Relaxed structures: In3Ga2N5

One point defect at a time was put into In3Ga2N5: N vacancy (site 1 of 3); In-on-Ga antisite; Ga-on-In antisite (site 1 of 2). The perfect cell has 30 atoms. Its lattice was held, and the atoms relaxed.

In3Ga2N5 (Imm2), relaxed in r2SCAN+D4:
{"group": "Imm2", "cell": {"a": 3.364, "b": 16.881, "c": 4.811}, "sites": [["Ga", "4d", 0, 0.0971, 0.9991], ["In", "2b", 0, 0.5, 0], ["In", "4d", 0, 0.3013, 0.9984], ["N", "2a", 0, 0, 0.7772], ["N", "4d", 0, 0.1917, 0.7708], ["N", "4d", 0, 0.4006, 0.7181]]}

A neutral N vacancy (site 1 of 3) in In3Ga2N5 (Imm2), 30-atom cell, relaxed in r2SCAN:
29
Lattice="3.3729 0 4.824 -6.7458 0 4.824 1.6865 -8.4677 2.412" pbc="T T T"
Ga 1.685 -6.828 2.438
In 1.686 -3.386 2.432
In 1.679 -0.03 2.416
N 1.669 -8.463 3.511
N -1.666 -5.228 3.493
N 1.671 -5.234 3.543
N 1.698 -1.695 3.774
N -1.676 -1.632 3.777
In -3.374 -5.092 4.786
In 3.368 -5.075 4.835
Ga 0.024 -1.672 4.831
Ga -3.389 -1.646 4.794
Ga 3.369 -1.634 4.839
In 0.004 -5.264 4.932
In 0.021 -8.304 4.951
N 0.009 -3.306 5.913
N -3.392 -3.245 5.9
N 3.386 -3.235 5.934
N 0.037 -0.003 5.901
N -3.446 -6.778 6.132
N 3.441 -6.786 6.148
In -1.698 -3.351 7.205
In 1.698 -3.327 7.245
In -1.687 -0.001 7.196
Ga -1.909 -6.824 7.281
Ga 1.887 -6.837 7.289
N -1.696 -8.457 8.27
N -1.696 -5.226 8.296
N -1.703 -1.672 8.57

A neutral N vacancy (site 1 of 3) in In3Ga2N5 (Imm2), 30-atom cell, relaxed in PBEsol:
29
Lattice="3.3707 0 4.8141 -6.7415 0 4.8141 1.6854 -8.453 2.4071" pbc="T T T"
Ga 1.684 -6.815 2.432
In 1.684 -3.379 2.426
In 1.678 -0.028 2.409
N 1.666 -8.448 3.506
N -1.665 -5.215 3.49
N 1.668 -5.222 3.537
N 1.697 -1.692 3.764
N -1.675 -1.629 3.767
In -3.372 -5.081 4.777
In 3.366 -5.066 4.822
Ga 0.023 -1.671 4.819
Ga -3.386 -1.644 4.784
Ga 3.366 -1.632 4.827
In 0.02 -8.29 4.939
In 0.004 -5.257 4.922
N 0.008 -3.304 5.902
N -3.39 -3.241 5.892
N 3.383 -3.233 5.923
N 0.035 -0.004 5.892
N -3.441 -6.766 6.118
N 3.436 -6.773 6.132
In -1.696 -3.346 7.191
In 1.697 -3.323 7.23
In -1.686 -0.002 7.183
Ga -1.898 -6.811 7.262
Ga 1.881 -6.824 7.274
N -1.693 -8.443 8.256
N -1.692 -5.214 8.281
N -1.702 -1.669 8.553

A neutral N vacancy (site 1 of 3) in In3Ga2N5 (Imm2), 30-atom cell, relaxed in r2SCAN+D4:
29
Lattice="3.3636 0 4.8106 -6.7272 0 4.8106 1.6818 -8.4403 2.4053" pbc="T T T"
Ga 1.68 -6.807 2.431
In 1.68 -3.377 2.428
In 1.676 -0.029 2.407
N 1.662 -8.436 3.504
N -1.66 -5.213 3.484
N 1.664 -5.219 3.537
N 1.694 -1.689 3.763
N -1.671 -1.626 3.768
In -3.366 -5.074 4.772
In 3.361 -5.059 4.82
Ga 0.025 -1.667 4.818
Ga -3.38 -1.64 4.78
Ga 3.359 -1.627 4.826
In 0.02 -8.275 4.941
In 0.002 -5.252 4.924
N 0.009 -3.297 5.897
N -3.384 -3.234 5.885
N 3.377 -3.225 5.918
N 0.038 -0.003 5.886
N -3.438 -6.755 6.114
N 3.432 -6.764 6.129
In -1.694 -3.339 7.185
In 1.695 -3.317 7.227
In -1.683 0 7.175
Ga -1.896 -6.801 7.25
Ga 1.877 -6.816 7.263
N -1.691 -8.428 8.244
N -1.69 -5.209 8.27
N -1.699 -1.665 8.547

A neutral In-on-Ga antisite in In3Ga2N5 (Imm2), 30-atom cell, relaxed in r2SCAN:
30
Lattice="3.3729 0 4.824 -6.7458 0 4.824 1.6865 -8.4677 2.412" pbc="T T T"
N 0.003 0 1.076
Ga 1.685 -6.821 2.421
N -1.679 -5.202 3.53
N 1.687 -5.223 3.52
N -1.824 -1.68 3.674
N 1.826 -1.685 3.68
In 0.003 -8.432 4.824
In -3.365 -5.111 4.829
In 0 -5.15 4.828
In 3.366 -5.105 4.841
Ga -3.402 -1.648 4.817
In -0.004 -1.633 4.812
N -3.356 -3.255 5.91
N 3.376 -3.243 5.933
N -3.36 -0.003 5.883
N -0.021 -3.382 5.995
N -3.378 -6.772 6.203
N 0.009 -6.789 6.206
N 3.369 -6.785 6.191
Ga -1.682 -6.825 7.245
In -5.036 -3.388 7.215
In 1.685 -3.389 7.236
Ga 1.683 -6.778 7.25
In -1.709 -3.39 7.272
N 1.67 -8.326 8.396
N -1.694 -5.242 8.367
N -1.689 -1.688 8.591
In -3.351 -8.444 9.623
In -0.024 -8.453 9.679
Ga -3.339 -1.644 9.65

A neutral In-on-Ga antisite in In3Ga2N5 (Imm2), 30-atom cell, relaxed in PBEsol:
30
Lattice="3.3707 0 4.8141 -6.7415 0 4.8141 1.6854 -8.453 2.4071" pbc="T T T"
N 0.003 0 1.076
Ga 1.684 -6.808 2.415
N -1.678 -5.192 3.525
N 1.686 -5.211 3.515
N -1.82 -1.677 3.667
N 1.822 -1.682 3.673
In 0.004 -8.418 4.813
In -3.364 -5.102 4.819
In 0 -5.139 4.818
In 3.364 -5.096 4.83
Ga -3.4 -1.646 4.808
In -0.003 -1.632 4.802
N -3.354 -3.251 5.9
N 3.374 -3.24 5.922
N -3.358 -0.002 5.873
N -0.021 -3.376 5.984
N -3.375 -6.76 6.189
N 0.008 -6.777 6.192
N 3.367 -6.773 6.177
Ga -1.681 -6.812 7.228
Ga 1.682 -6.767 7.233
In -5.033 -3.382 7.2
In 1.685 -3.383 7.221
In -1.708 -3.384 7.256
N 1.669 -8.314 8.38
N -1.693 -5.23 8.35
N -1.688 -1.685 8.572
In -3.349 -8.429 9.604
Ga -3.338 -1.642 9.63
In -0.024 -8.438 9.658

A neutral In-on-Ga antisite in In3Ga2N5 (Imm2), 30-atom cell, relaxed in r2SCAN+D4:
30
Lattice="3.3636 0 4.8106 -6.7272 0 4.8106 1.6818 -8.4403 2.4053" pbc="T T T"
N 0.003 0 1.073
Ga 1.68 -6.799 2.413
N -1.674 -5.186 3.52
N 1.683 -5.206 3.51
N -1.819 -1.674 3.664
N 1.821 -1.679 3.67
In 0.004 -8.405 4.81
In -3.356 -5.095 4.816
In 0 -5.133 4.815
In 3.356 -5.088 4.828
Ga -3.393 -1.643 4.804
In -0.004 -1.627 4.797
N -3.346 -3.244 5.893
N 3.367 -3.232 5.917
N -3.35 -0.003 5.867
N -0.021 -3.37 5.978
N -3.368 -6.75 6.186
N 0.009 -6.767 6.189
N 3.359 -6.763 6.174
Ga -1.677 -6.803 7.223
Ga 1.678 -6.756 7.229
In -5.022 -3.377 7.195
In 1.681 -3.378 7.216
In -1.705 -3.379 7.252
N -1.69 -5.226 8.344
N 1.665 -8.299 8.373
N -1.684 -1.682 8.567
In -3.342 -8.416 9.596
Ga -3.33 -1.638 9.623
In -0.025 -8.426 9.652

A neutral Ga-on-In antisite (site 1 of 2) in In3Ga2N5 (Imm2), 30-atom cell, relaxed in r2SCAN:
30
Lattice="3.3729 0 4.824 -6.7458 0 4.824 1.6865 -8.4677 2.412" pbc="T T T"
In -1.693 -0.017 2.42
In 1.682 -0.039 2.415
N 1.699 -5.07 3.422
N 1.674 -8.45 3.47
N -1.701 -5.228 3.538
N 1.701 -1.819 3.699
N -1.705 -1.708 3.794
In 0.026 -5.092 4.797
In 3.365 -5.061 4.824
Ga 0.013 -1.682 4.809
In -3.391 -5.077 4.862
Ga -3.399 -1.659 4.861
N 0.003 -3.26 5.944
N 0.012 -0.024 5.875
N -3.494 -3.239 6.032
N 3.491 -3.236 6.032
N -3.367 -6.783 6.181
N 0.006 -6.777 6.165
N 3.36 -6.78 6.159
Ga -5.06 -6.776 7.227
Ga -1.683 -6.817 7.242
Ga 1.682 -6.827 7.239
In -1.712 -3.367 7.24
In 1.712 -3.376 7.249
Ga -5.057 -3.348 7.227
In -1.677 -0.001 7.231
N -1.686 -8.464 8.314
N -1.685 -5.218 8.349
N -1.684 -1.686 8.595
Ga -3.36 -1.668 9.657

A neutral Ga-on-In antisite (site 1 of 2) in In3Ga2N5 (Imm2), 30-atom cell, relaxed in PBEsol:
30
Lattice="3.3707 0 4.8141 -6.7415 0 4.8141 1.6854 -8.453 2.4071" pbc="T T T"
In -1.691 -0.016 2.414
In 1.681 -0.038 2.41
N 1.698 -5.062 3.419
N 1.673 -8.436 3.465
N -1.699 -5.216 3.532
N 1.7 -1.814 3.691
N -1.703 -1.704 3.785
In 0.026 -5.082 4.788
In 3.363 -5.052 4.815
Ga -3.396 -1.657 4.849
Ga 0.014 -1.678 4.798
In -3.388 -5.068 4.851
N 0.003 -3.256 5.933
N 0.012 -0.023 5.866
N -3.49 -3.237 6.02
N 3.488 -3.233 6.02
N 3.359 -6.769 6.146
N -3.365 -6.772 6.167
N 0.006 -6.764 6.151
Ga -5.057 -6.764 7.213
Ga -1.681 -6.805 7.226
Ga 1.681 -6.814 7.224
In -1.71 -3.361 7.225
In 1.711 -3.37 7.233
Ga -5.054 -3.344 7.214
In -1.676 -0.002 7.216
N -1.685 -8.449 8.299
N -1.685 -5.206 8.333
N -1.683 -1.683 8.575
Ga -3.36 -1.666 9.636

A neutral Ga-on-In antisite (site 1 of 2) in In3Ga2N5 (Imm2), 30-atom cell, relaxed in r2SCAN+D4:
30
Lattice="3.3636 0 4.8106 -6.7272 0 4.8106 1.6818 -8.4403 2.4053" pbc="T T T"
In -1.688 -0.017 2.413
In 1.678 -0.039 2.408
N 1.695 -5.054 3.412
N 1.669 -8.422 3.46
N -1.696 -5.212 3.528
N 1.697 -1.813 3.69
N -1.7 -1.703 3.784
In -3.381 -5.06 4.849
In 0.027 -5.076 4.784
In 3.356 -5.044 4.811
Ga -3.389 -1.653 4.847
Ga 0.014 -1.677 4.795
N 0.004 -3.25 5.928
N 0.012 -0.025 5.858
N -3.485 -3.228 6.016
N 3.482 -3.224 6.016
N 0.006 -6.755 6.148
N 3.351 -6.758 6.142
N -3.358 -6.761 6.164
Ga -5.046 -6.754 7.206
Ga -1.678 -6.795 7.221
Ga 1.677 -6.805 7.219
In -1.707 -3.356 7.22
In 1.708 -3.366 7.229
Ga -5.043 -3.337 7.208
In -1.672 -0.001 7.21
N -1.681 -8.436 8.291
N -1.681 -5.201 8.326
N -1.68 -1.68 8.571
Ga -3.351 -1.662 9.629
